Relaxed structures: Cd5Zn5S8Se2

In Cd5Zn5S8Se2, one Se atom in 4 (site 2 of 2) was replaced by Cl, Te or Bi. All runs used one cell of 40 atoms, in which the atoms and the lattice relaxed.

Cd5Zn5S8Se2 (Cm), relaxed in r2SCAN:
{"group": "Cm", "cell": {"a": 28.94, "b": 3.987, "c": 8.033, "beta": 97.97}, "sites": [["Cd", "2a", 0.0988, 0, 0.5495], ["Cd", "2a", 0.2974, 0, 0.6464], ["Cd", "2a", 0.3011, 0, 0.153], ["Cd", "2a", 0.4059, 0.5, 0.9514], ["Cd", "2a", 0.4087, 0.5, 0.4557], ["S", "2a", 0.0453, 0.5, 0.5221], ["S", "2a", 0.0522, 0.5, 0.0264], ["S", "2a", 0.1466, 0, 0.3082], ["S", "2a", 0.1467, 0, 0.8385], ["S", "2a", 0.3519, 0, 0.9223], ["S", "2a", 0.3539, 0, 0.4308], ["S", "2a", 0.4606, 0.5, 0.2258], ["S", "2a", 0.4615, 0.5, 0.7352], ["Se", "2a", 0.2375, 0.5, 0.6181], ["Se", "2a", 0.242, 0.5, 0.1216], ["Zn", "2a", 0.0049, 0.5, 0.2464], ["Zn", "2a", 0.0054, 0.5, 0.7586], ["Zn", "2a", 0.0977, 0, 0.0489], ["Zn", "2a", 0.1909, 0.5, 0.3383], ["Zn", "2a", 0.1912, 0.5, 0.8527]]}

Cd5Zn5S8Se2 (Cm), relaxed in PBEsol:
{"group": "Cm", "cell": {"a": 28.701, "b": 3.959, "c": 7.974, "beta": 97.98}, "sites": [["Cd", "2a", 0.0987, 0, 0.5494], ["Cd", "2a", 0.2978, 0, 0.6466], ["Cd", "2a", 0.3013, 0, 0.153], ["Cd", "2a", 0.4058, 0.5, 0.9515], ["Cd", "2a", 0.4085, 0.5, 0.4556], ["S", "2a", 0.0453, 0.5, 0.5221], ["S", "2a", 0.0521, 0.5, 0.0264], ["S", "2a", 0.1466, 0, 0.3086], ["S", "2a", 0.1467, 0, 0.838], ["S", "2a", 0.352, 0, 0.9224], ["S", "2a", 0.3539, 0, 0.4307], ["S", "2a", 0.4604, 0.5, 0.2259], ["S", "2a", 0.4612, 0.5, 0.7348], ["Se", "2a", 0.2379, 0.5, 0.6184], ["Se", "2a", 0.2422, 0.5, 0.1217], ["Zn", "2a", 0.0047, 0.5, 0.2463], ["Zn", "2a", 0.0052, 0.5, 0.7585], ["Zn", "2a", 0.0976, 0, 0.0489], ["Zn", "2a", 0.1909, 0.5, 0.3387], ["Zn", "2a", 0.1912, 0.5, 0.8523]]}

Cd5Zn5S8Se2 (Cm), relaxed in r2SCAN+D3(BJ)-ATM:
{"group": "Cm", "cell": {"a": 28.838, "b": 3.97, "c": 8.002, "beta": 97.97}, "sites": [["Cd", "2a", 0.0988, 0, 0.5495], ["Cd", "2a", 0.2974, 0, 0.6462], ["Cd", "2a", 0.3011, 0, 0.1533], ["Cd", "2a", 0.4059, 0.5, 0.9513], ["Cd", "2a", 0.4088, 0.5, 0.4558], ["S", "2a", 0.0452, 0.5, 0.5221], ["S", "2a", 0.0523, 0.5, 0.0264], ["S", "2a", 0.1465, 0, 0.308], ["S", "2a", 0.1467, 0, 0.8386], ["S", "2a", 0.3519, 0, 0.9221], ["S", "2a", 0.354, 0, 0.431], ["S", "2a", 0.4607, 0.5, 0.2257], ["S", "2a", 0.4615, 0.5, 0.7354], ["Se", "2a", 0.2374, 0.5, 0.6181], ["Se", "2a", 0.242, 0.5, 0.1217], ["Zn", "2a", 0.005, 0.5, 0.2462], ["Zn", "2a", 0.0055, 0.5, 0.7588], ["Zn", "2a", 0.0976, 0, 0.0489], ["Zn", "2a", 0.1908, 0.5, 0.3382], ["Zn", "2a", 0.1911, 0.5, 0.8528]]}

Cl substituting for Se (site 2 of 2) in Cd5Zn5S8Se2 (Cm), 1 in 4, relaxed in r2SCAN:
40
Lattice="-0.0004 7.9434 0 1.1319 -0.0001 -7.9701 -14.6177 -1.985 -0.0269" pbc="T T T"
Cd -10.798 1.987 -7.618
Cd -10.815 5.958 -7.612
S -9.25 -0.012 -7.382
S -9.249 3.985 -7.382
Zn -4.495 5.957 -6.922
Zn -4.653 1.986 -6.812
S -3.334 0.016 -6.689
S -3.333 3.955 -6.689
Zn 0.707 1.991 -6.042
Zn 0.701 5.953 -6.049
S -12.656 1.988 -5.886
S -12.67 5.957 -5.887
Cd -8.034 0.006 -5.166
Cd -8.029 3.968 -5.167
Se -6.272 1.985 -4.945
Cl -6.023 5.957 -4.922
Cd -2.249 -0.002 -4.388
Cd -2.25 3.974 -4.386
S -0.736 1.986 -4.17
S -0.735 5.957 -4.169
Cd -11.456 1.989 -3.636
Cd -11.468 5.957 -3.647
S -9.883 -0.01 -3.437
S -9.879 3.983 -3.438
Zn -5.223 1.985 -2.713
Zn -5.103 5.958 -2.575
S -3.923 0.016 -2.47
S -3.925 3.956 -2.47
Zn 0.126 1.987 -1.966
Zn 0.118 5.957 -1.961
S -13.246 1.989 -1.821
S -13.243 5.957 -1.823
Cd -8.654 0.021 -1.24
Cd -8.653 3.952 -1.24
Se -6.935 1.986 -0.986
Se -6.946 5.958 -0.994
Zn -2.788 0.012 -0.391
Zn -2.787 3.96 -0.392
S -1.498 1.986 -0.209
S -1.515 5.958 -0.211

Cl substituting for Se (site 2 of 2) in Cd5Zn5S8Se2 (Cm), 1 in 4, relaxed in PBEsol:
40
Lattice="-0.0004 7.8951 0 1.1229 -0.0001 -7.9133 -14.4789 -1.973 -0.0236" pbc="T T T"
Cd -10.686 1.974 -7.558
Cd -10.711 5.922 -7.555
S -9.161 -0.015 -7.327
S -9.161 3.964 -7.328
Zn -4.47 5.922 -6.857
Zn -4.599 1.974 -6.763
S -3.3 0.013 -6.633
S -3.3 3.934 -6.633
Zn 0.704 1.98 -6.002
Zn 0.702 5.915 -6.006
S -12.525 1.975 -5.839
S -12.543 5.922 -5.84
Cd -7.965 0.036 -5.13
Cd -7.964 3.911 -5.131
Se -6.206 1.974 -4.907
Cl -6.031 5.921 -4.89
Cd -2.219 -0.002 -4.354
Cd -2.223 3.95 -4.352
S -0.724 1.975 -4.138
S -0.722 5.92 -4.138
Cd -11.335 1.975 -3.61
Cd -11.355 5.921 -3.62
S -9.785 -0.013 -3.411
S -9.784 3.962 -3.411
Zn -5.165 1.973 -2.688
Zn -5.072 5.922 -2.574
S -3.884 0.012 -2.457
S -3.887 3.936 -2.457
Zn 0.13 1.977 -1.949
Zn 0.126 5.919 -1.945
S -13.103 1.976 -1.805
S -13.108 5.922 -1.808
Cd -8.573 0.021 -1.229
Cd -8.572 3.927 -1.229
Se -6.873 1.974 -0.977
Se -6.892 5.922 -0.984
Zn -2.762 0.006 -0.388
Zn -2.763 3.942 -0.39
S -1.484 1.975 -0.208
S -1.492 5.921 -0.209

Cl substituting for Se (site 2 of 2) in Cd5Zn5S8Se2 (Cm), 1 in 4, relaxed in r2SCAN+D3(BJ)-ATM:
40
Lattice="-0.0006 7.8972 0 1.1283 -0.0001 -7.9312 -14.5823 -1.9731 -0.0283" pbc="T T T"
Cd -10.771 1.976 -7.581
Cd -10.787 5.923 -7.577
S -9.228 -0.01 -7.345
S -9.226 3.961 -7.345
Zn -4.473 5.922 -6.896
Zn -4.661 1.974 -6.77
S -3.325 0.025 -6.661
S -3.323 3.924 -6.661
Zn 0.706 1.978 -6.012
Zn 0.695 5.919 -6.022
S -12.627 1.979 -5.86
S -12.638 5.921 -5.86
Cd -8.006 -0.052 -5.134
Cd -8 4.003 -5.135
Se -6.288 1.973 -4.926
Cl -5.943 5.922 -4.893
Cd -2.249 -0.001 -4.369
Cd -2.25 3.95 -4.367
S -0.732 1.974 -4.15
S -0.735 5.923 -4.15
Cd -11.438 1.979 -3.617
Cd -11.443 5.921 -3.626
S -9.868 -0.006 -3.421
S -9.861 3.958 -3.422
Zn -5.222 1.974 -2.715
Zn -5.082 5.923 -2.561
S -3.912 0.023 -2.457
S -3.913 3.926 -2.457
Zn 0.123 1.975 -1.957
Zn 0.109 5.923 -1.949
S -13.221 1.979 -1.81
S -13.215 5.921 -1.813
Cd -8.636 0.022 -1.237
Cd -8.635 3.928 -1.236
Se -6.92 1.974 -0.984
Se -6.927 5.924 -0.993
Zn -2.781 0.018 -0.39
Zn -2.78 3.93 -0.391
S -1.489 1.974 -0.207
S -1.518 5.924 -0.21

Te substituting for Se (site 2 of 2) in Cd5Zn5S8Se2 (Cm), 1 in 4, relaxed in r2SCAN:
40
Lattice="0 8.0051 0 1.1312 0 -7.9998 -14.5008 -2.0013 -0.0116" pbc="T T T"
Cd -10.743 2.002 -7.652
Cd -10.703 6.003 -7.625
S -9.197 0.019 -7.423
S -9.196 3.983 -7.423
Zn -4.489 6.002 -6.898
Zn -4.575 2.003 -6.828
S -3.271 0.018 -6.726
S -3.264 3.985 -6.723
Zn 0.715 1.998 -6.054
Zn 0.702 6.007 -6.065
S -12.555 2.005 -5.887
S -12.541 6 -5.885
Cd -7.997 0.093 -5.193
Cd -7.995 3.909 -5.194
Te -6.216 6.004 -4.955
Se -6.179 2.001 -4.95
Cd -2.247 0 -4.402
Cd -2.234 4.002 -4.398
S -0.722 1.996 -4.183
S -0.727 6.009 -4.184
Cd -11.335 6.001 -3.652
Cd -11.38 2.004 -3.639
S -9.813 0.02 -3.426
S -9.809 3.983 -3.426
Zn -5.146 2.002 -2.709
Zn -5.082 6.003 -2.616
S -3.866 0.018 -2.445
S -3.862 3.985 -2.445
Zn 0.136 1.989 -1.984
Zn 0.121 6.016 -1.978
S -13.147 2.005 -1.829
S -13.104 6 -1.823
Cd -8.549 0.004 -1.227
Cd -8.548 3.999 -1.226
Se -6.872 2.002 -0.978
Se -6.875 6.004 -0.979
Zn -2.74 0.02 -0.385
Zn -2.733 3.983 -0.385
S -1.442 1.997 -0.202
S -1.474 6.008 -0.206

Te substituting for Se (site 2 of 2) in Cd5Zn5S8Se2 (Cm), 1 in 4, relaxed in PBEsol:
40
Lattice="0 7.9469 0 1.1226 0 -7.9387 -14.384 -1.9867 -0.0107" pbc="T T T"
Cd -10.653 1.987 -7.592
Cd -10.614 5.96 -7.566
S -9.124 0.019 -7.367
S -9.123 3.954 -7.366
Zn -4.541 1.989 -6.772
Zn -4.454 5.958 -6.844
S -3.246 0.018 -6.67
S -3.239 3.956 -6.668
Zn 0.715 1.983 -6.007
Zn 0.702 5.964 -6.018
S -12.446 1.99 -5.838
S -12.432 5.957 -5.836
Cd -7.941 0.091 -5.155
Cd -7.938 3.883 -5.156
Se -6.141 1.986 -4.913
Te -6.173 5.96 -4.918
Cd -2.227 0 -4.368
Cd -2.215 3.974 -4.364
S -0.717 1.982 -4.151
S -0.721 5.965 -4.152
Cd -11.282 1.99 -3.609
Cd -11.237 5.958 -3.622
S -9.735 0.019 -3.399
S -9.73 3.954 -3.398
Zn -5.107 1.988 -2.692
Zn -5.042 5.959 -2.599
S -3.835 0.018 -2.43
S -3.831 3.956 -2.43
Zn 0.14 1.974 -1.969
Zn 0.125 5.973 -1.962
S -13.035 1.99 -1.815
S -12.99 5.957 -1.809
Cd -8.486 0.006 -1.217
Cd -8.485 3.968 -1.216
Se -6.822 1.987 -0.971
Se -6.829 5.96 -0.972
Zn -2.716 0.02 -0.381
Zn -2.709 3.954 -0.382
S -1.426 1.983 -0.2
S -1.459 5.964 -0.204

Te substituting for Se (site 2 of 2) in Cd5Zn5S8Se2 (Cm), 1 in 4, relaxed in r2SCAN+D3(BJ)-ATM:
40
Lattice="0 7.9713 0 1.1268 0 -7.9684 -14.447 -1.9928 -0.0121" pbc="T T T"
Cd -10.704 1.993 -7.622
Cd -10.663 5.978 -7.595
S -9.162 0.02 -7.393
S -9.161 3.966 -7.393
Zn -4.47 5.976 -6.872
Zn -4.557 1.995 -6.802
S -3.258 0.018 -6.701
S -3.251 3.968 -6.698
Zn 0.711 1.989 -6.031
Zn 0.698 5.982 -6.042
S -12.511 1.996 -5.865
S -12.496 5.975 -5.863
Cd -7.966 0.095 -5.172
Cd -7.964 3.89 -5.173
Se -6.151 1.992 -4.93
Te -6.191 5.979 -4.935
Cd -2.242 0 -4.386
Cd -2.229 3.985 -4.381
S -0.719 1.987 -4.166
S -0.724 5.984 -4.167
Cd -11.342 1.996 -3.625
Cd -11.296 5.976 -3.639
S -9.779 0.02 -3.414
S -9.774 3.966 -3.414
Zn -5.125 1.994 -2.697
Zn -5.061 5.977 -2.605
S -3.851 0.018 -2.434
S -3.846 3.968 -2.434
Zn 0.134 1.979 -1.976
Zn 0.118 5.992 -1.97
S -13.102 1.996 -1.822
S -13.056 5.975 -1.815
Cd -8.518 0.004 -1.224
Cd -8.518 3.982 -1.223
Se -6.846 1.993 -0.975
Se -6.85 5.978 -0.975
Zn -2.727 0.02 -0.383
Zn -2.72 3.966 -0.384
S -1.436 1.989 -0.201
S -1.469 5.982 -0.206

Bi substituting for Se (site 2 of 2) in Cd5Zn5S8Se2 (Cm), 1 in 4, spin-polarized, relaxed in r2SCAN:
40
Lattice="0 7.9168 -0.0001 1.1292 0 -7.9826 -14.7234 -1.9792 -0.0467" pbc="T T T"
Cd -10.96 1.981 -7.68
Cd -10.902 5.936 -7.651
S -9.381 0.029 -7.459
S -9.376 3.93 -7.459
Zn -4.505 5.935 -6.931
Zn -4.67 1.982 -6.83
S -3.309 0.039 -6.735
S -3.3 3.919 -6.732
Zn 0.724 1.972 -6.027
Zn 0.695 5.945 -6.048
S -12.759 1.987 -5.902
S -12.733 5.93 -5.898
Cd -8.209 0.025 -5.213
Cd -8.202 3.932 -5.216
Se -6.329 1.978 -4.962
Bi -6.261 5.939 -4.953
Cd -2.302 0.003 -4.403
Cd -2.284 3.955 -4.399
S -0.74 1.972 -4.181
S -0.756 5.945 -4.183
Cd -11.592 1.986 -3.652
Cd -11.527 5.931 -3.662
S -10.001 0.029 -3.421
S -9.989 3.929 -3.421
Zn -5.24 1.981 -2.716
Zn -5.104 5.936 -2.576
S -3.903 0.04 -2.429
S -3.897 3.918 -2.429
Zn 0.133 1.963 -1.993
Zn 0.1 5.954 -1.981
S -13.374 1.987 -1.864
S -13.318 5.929 -1.856
Cd -8.69 0.006 -1.245
Cd -8.686 3.954 -1.242
Se -6.978 1.979 -0.993
Se -6.972 5.939 -0.996
Zn -2.751 0.04 -0.383
Zn -2.742 3.918 -0.384
S -1.421 1.974 -0.195
S -1.491 5.943 -0.204

Bi substituting for Se (site 2 of 2) in Cd5Zn5S8Se2 (Cm), 1 in 4, spin-polarized, relaxed in PBEsol:
40
Lattice="-0.0001 7.8543 -0.0001 1.1205 0.0001 -7.9213 -14.6144 -1.9633 -0.047" pbc="T T T"
Cd -10.88 1.966 -7.622
Cd -10.819 5.889 -7.593
S -9.314 0.029 -7.404
S -9.309 3.898 -7.403
Zn -4.47 5.888 -6.883
Zn -4.642 1.966 -6.772
S -3.286 0.04 -6.682
S -3.277 3.887 -6.678
Zn 0.724 1.955 -5.978
Zn 0.694 5.899 -6.001
S -12.657 1.973 -5.854
S -12.63 5.882 -5.85
Cd -8.16 0.022 -5.176
Cd -8.151 3.904 -5.179
Se -6.296 1.962 -4.926
Bi -6.215 5.893 -4.915
Cd -2.287 0.002 -4.37
Cd -2.269 3.925 -4.365
S -0.752 5.898 -4.152
S -0.738 1.956 -4.15
Cd -11.502 1.972 -3.623
Cd -11.435 5.884 -3.633
S -9.928 0.03 -3.395
S -9.914 3.898 -3.394
Zn -5.205 1.965 -2.702
Zn -5.065 5.889 -2.55
S -3.874 0.042 -2.413
S -3.868 3.886 -2.413
Zn 0.137 1.946 -1.979
Zn 0.102 5.908 -1.965
S -13.27 1.972 -1.852
S -13.21 5.882 -1.843
Cd -8.633 0.009 -1.236
Cd -8.628 3.92 -1.233
Se -6.931 1.963 -0.986
Se -6.932 5.892 -0.991
Zn -2.727 0.042 -0.38
Zn -2.717 3.886 -0.38
S -1.402 1.958 -0.191
S -1.477 5.896 -0.202

Bi substituting for Se (site 2 of 2) in Cd5Zn5S8Se2 (Cm), 1 in 4, spin-polarized, relaxed in r2SCAN+D3(BJ)-ATM:
40
Lattice="0 7.8799 -0.0001 1.1246 0.0001 -7.9505 -14.6764 -1.9699 -0.0484" pbc="T T T"
Cd -10.928 1.973 -7.651
Cd -10.867 5.908 -7.622
S -9.35 0.029 -7.43
S -9.345 3.911 -7.429
Zn -4.489 5.907 -6.906
Zn -4.657 1.972 -6.803
S -3.299 0.04 -6.711
S -3.29 3.9 -6.707
Zn 0.72 1.962 -6.003
Zn 0.69 5.918 -6.025
S -12.72 1.979 -5.881
S -12.693 5.901 -5.877
Cd -8.184 0.024 -5.192
Cd -8.174 3.914 -5.195
Se -6.308 1.967 -4.942
Bi -6.237 5.913 -4.933
Cd -2.3 0.003 -4.387
Cd -2.282 3.937 -4.382
S -0.738 1.962 -4.165
S -0.755 5.918 -4.167
Cd -11.559 1.978 -3.639
Cd -11.493 5.903 -3.649
S -9.971 0.03 -3.409
S -9.957 3.911 -3.409
Zn -5.223 1.972 -2.705
Zn -5.085 5.909 -2.563
S -3.89 0.041 -2.418
S -3.884 3.899 -2.418
Zn 0.131 1.953 -1.985
Zn 0.096 5.927 -1.973
S -13.334 1.979 -1.858
S -13.276 5.901 -1.849
Cd -8.663 0.005 -1.243
Cd -8.659 3.936 -1.239
Se -6.955 1.97 -0.991
Se -6.949 5.911 -0.993
Zn -2.739 0.041 -0.381
Zn -2.73 3.899 -0.382
S -1.414 1.964 -0.193
S -1.487 5.915 -0.204
